Relaxed structures: LaOH

Films of LaOH with (110) faces were cut to different thicknesses. Each has the bulk's composition, and bare surfaces. The in-plane lattice was held at the bulk's, and all atoms relaxed.

LaOH (F-43m), relaxed in HSE06:
{"group": "F-43m", "cell": {"a": 5.657}, "sites": [["H", "4d", 0.25, 0.25, 0.75], ["La", "4a", 0, 0, 0], ["O", "4c", 0.25, 0.25, 0.25]]}

LaOH (F-43m), relaxed in r2SCAN+rVV10:
{"group": "F-43m", "cell": {"a": 5.656}, "sites": [["H", "4d", 0.25, 0.25, 0.75], ["La", "4a", 0, 0, 0], ["O", "4c", 0.25, 0.25, 0.25]]}

The (110) surface of LaOH (F-43m), 6.0 Å film, relaxed in HSE06:
9
Lattice="5.6566 0 0 0 3.9998 0 0 0 16.9736" pbc="T T F"
H 1.399 0 6.211
La 2.92 2 6.613
O 4.06 0 6.781
La 0.014 0 8.487
O 1.534 2 8.487
H 4.32 2 8.487
O 4.06 0 10.192
La 2.92 2 10.36
H 1.399 0 10.763

The (110) surface of LaOH (F-43m), 6.0 Å film, relaxed in PBEsol:
9
Lattice="5.6192 0 0 0 3.9733 0 0 0 16.9736" pbc="T T F"
H 1.393 0 6.275
La 2.898 1.987 6.618
O 4.037 0 6.783
La 0.025 0 8.487
O 1.519 1.987 8.487
H 4.277 1.987 8.487
O 4.037 0 10.191
La 2.898 1.987 10.355
H 1.393 0 10.699

The (110) surface of LaOH (F-43m), 6.0 Å film, relaxed in r2SCAN:
9
Lattice="5.6732 0 0 0 4.0116 0 0 0 16.9736" pbc="T T F"
H 1.401 0 6.218
La 2.929 2.006 6.604
O 4.071 0 6.776
La 0.019 0 8.487
O 1.54 2.006 8.487
H 4.333 2.006 8.487
O 4.071 0 10.197
La 2.929 2.006 10.369
H 1.401 0 10.756

The (110) surface of LaOH (F-43m), 6.0 Å film, relaxed in r2SCAN+rVV10:
9
Lattice="5.6561 0 0 0 3.9995 0 0 0 16.9736" pbc="T T F"
H 1.391 0 6.219
La 2.921 2 6.604
O 4.062 0 6.777
La 0.024 0 8.487
O 1.536 2 8.487
H 4.319 2 8.487
O 4.062 0 10.197
La 2.921 2 10.37
H 1.391 0 10.755

The (110) surface of LaOH (F-43m), 7.9 Å film, relaxed in HSE06:
12
Lattice="5.6566 0 0 0 3.9998 0 0 0 18.9603" pbc="T T F"
H 1.377 0 6.229
La 2.896 2 6.649
O 4.042 0 6.788
La 0.036 0 8.399
O 1.486 2 8.449
H 4.303 2 8.509
H 1.475 0 10.451
O 4.315 0 10.511
La 2.865 2 10.561
O 1.213 2 12.173
La 0.068 0 12.312
H 4.206 2 12.731

The (110) surface of LaOH (F-43m), 7.9 Å film, relaxed in PBEsol:
12
Lattice="5.6192 0 0 0 3.9733 0 0 0 18.9603" pbc="T T F"
H 1.375 0 6.287
La 2.873 1.987 6.656
O 4.019 0 6.797
La 0.039 0 8.416
O 1.476 1.987 8.462
H 4.266 1.987 8.509
H 1.457 0 10.452
O 4.285 0 10.498
La 2.848 1.987 10.545
O 1.209 1.987 12.163
La 0.064 0 12.305
H 4.185 1.987 12.674

The (110) surface of LaOH (F-43m), 7.9 Å film, relaxed in r2SCAN:
12
Lattice="5.6732 0 0 0 4.0116 0 0 0 18.9603" pbc="T T F"
H 1.379 0 6.226
La 2.904 2.006 6.635
O 4.052 0 6.783
La 0.038 0 8.402
O 1.494 2.006 8.448
H 4.317 2.006 8.506
H 1.48 0 10.455
O 4.33 0 10.512
La 2.875 2.006 10.559
O 1.215 2.006 12.178
La 0.067 0 12.325
H 4.215 2.006 12.735

The (110) surface of LaOH (F-43m), 7.9 Å film, relaxed in r2SCAN+rVV10:
12
Lattice="5.6561 0 0 0 3.9995 0 0 0 18.9603" pbc="T T F"
H 1.368 0 6.227
La 2.895 2 6.636
O 4.041 0 6.786
La 0.04 0 8.408
O 1.492 2 8.454
H 4.304 2 8.507
H 1.476 0 10.453
O 4.32 0 10.506
La 2.868 2 10.552
O 1.213 2 12.175
La 0.067 0 12.325
H 4.196 2 12.733

The (110) surface of LaOH (F-43m), 9.9 Å film, relaxed in HSE06:
15
Lattice="5.6566 0 0 0 3.9998 0 0 0 20.9471" pbc="T T F"
H 1.362 0 6.206
La 2.884 2 6.626
O 4.021 0 6.792
La 0.019 0 8.425
O 1.482 2 8.446
H 4.296 2 8.493
H 1.46 0 10.474
O 4.295 0 10.474
La 2.886 2 10.474
La 0.019 0 12.522
O 1.482 2 12.501
H 4.296 2 12.454
O 4.021 0 14.155
La 2.884 2 14.321
H 1.362 0 14.741

The (110) surface of LaOH (F-43m), 9.9 Å film, relaxed in PBEsol:
15
Lattice="5.6192 0 0 0 3.9733 0 0 0 20.9471" pbc="T T F"
H 1.36 0 6.276
La 2.861 1.987 6.641
O 3.999 0 6.805
La 0.023 0 8.442
O 1.47 1.987 8.464
H 4.259 1.987 8.498
H 1.449 0 10.474
O 4.268 0 10.474
La 2.865 1.987 10.474
H 4.259 1.987 12.449
La 0.023 0 12.505
O 1.47 1.987 12.483
O 3.999 0 14.142
La 2.861 1.987 14.306
H 1.36 0 14.671

The (110) surface of LaOH (F-43m), 9.9 Å film, relaxed in r2SCAN:
15
Lattice="5.6732 0 0 0 4.0116 0 0 0 20.9471" pbc="T T F"
H 1.363 0 6.202
La 2.891 2.006 6.61
O 4.03 0 6.783
La 0.021 0 8.422
O 1.488 2.006 8.441
H 4.309 2.006 8.487
H 1.466 0 10.474
O 4.31 0 10.474
La 2.896 2.006 10.474
La 0.021 0 12.525
O 1.488 2.006 12.506
H 4.309 2.006 12.46
O 4.03 0 14.164
La 2.891 2.006 14.337
H 1.363 0 14.745

The (110) surface of LaOH (F-43m), 9.9 Å film, relaxed in r2SCAN+rVV10:
15
Lattice="5.6561 0 0 0 3.9995 0 0 0 20.9471" pbc="T T F"
H 1.352 0 6.206
La 2.882 2 6.614
O 4.02 0 6.789
La 0.024 0 8.429
O 1.484 2 8.448
H 4.295 2 8.491
H 1.463 0 10.474
O 4.301 0 10.474
La 2.888 2 10.474
La 0.024 0 12.518
O 1.484 2 12.499
H 4.295 2 12.456
O 4.02 0 14.158
La 2.882 2 14.333
H 1.352 0 14.741

The (110) surface of LaOH (F-43m), 11.9 Å film, relaxed in HSE06:
18
Lattice="5.6566 0 0 0 3.9998 0 0 0 22.9339" pbc="T T F"
H 1.353 0 6.206
La 2.873 2 6.626
O 4.013 0 6.781
La 0.012 0 8.404
O 1.468 2 8.44
H 4.287 2 8.488
H 1.456 0 10.457
O 4.29 0 10.477
La 2.876 2 10.497
La 0.047 0 12.437
O 1.462 2 12.457
H 4.284 2 12.477
H 1.458 0 14.446
O 4.296 0 14.494
La 2.84 2 14.53
O 1.185 2 16.153
La 0.045 0 16.308
H 4.181 2 16.728

The (110) surface of LaOH (F-43m), 11.9 Å film, relaxed in PBEsol:
18
Lattice="5.6192 0 0 0 3.9733 0 0 0 22.9339" pbc="T T F"
H 1.351 0 6.279
La 2.851 1.987 6.647
O 3.991 0 6.802
La 0.016 0 8.431
O 1.457 1.987 8.465
H 4.25 1.987 8.5
H 1.445 0 10.464
O 4.261 0 10.482
La 2.855 1.987 10.499
La 0.046 0 12.435
O 1.452 1.987 12.452
H 4.255 1.987 12.47
H 1.44 0 14.434
O 4.266 0 14.469
La 2.825 1.987 14.503
O 1.182 1.987 16.132
La 0.041 0 16.287
H 4.16 1.987 16.655

The (110) surface of LaOH (F-43m), 11.9 Å film, relaxed in r2SCAN:
18
Lattice="5.6732 0 0 0 4.0116 0 0 0 22.9339" pbc="T T F"
H 1.353 0 6.198
La 2.88 2.006 6.607
O 4.022 0 6.769
La 0.013 0 8.399
O 1.474 2.006 8.432
H 4.299 2.006 8.479
H 1.461 0 10.454
O 4.304 0 10.473
La 2.885 2.006 10.492
La 0.049 0 12.442
O 1.467 2.006 12.461
H 4.298 2.006 12.48
H 1.463 0 14.455
O 4.31 0 14.501
La 2.85 2.006 14.534
O 1.186 2.006 16.164
La 0.043 0 16.327
H 4.19 2.006 16.736

The (110) surface of LaOH (F-43m), 11.9 Å film, relaxed in r2SCAN+rVV10:
18
Lattice="5.6561 0 0 0 3.9995 0 0 0 22.9339" pbc="T T F"
H 1.342 0 6.204
La 2.871 2 6.613
O 4.011 0 6.778
La 0.015 0 8.41
O 1.47 2 8.443
H 4.286 2 8.485
H 1.458 0 10.457
O 4.293 0 10.474
La 2.878 2 10.492
La 0.05 0 12.441
O 1.465 2 12.46
H 4.286 2 12.477
H 1.458 0 14.448
O 4.298 0 14.491
La 2.843 2 14.524
O 1.183 2 16.156
La 0.043 0 16.32
H 4.17 2 16.73
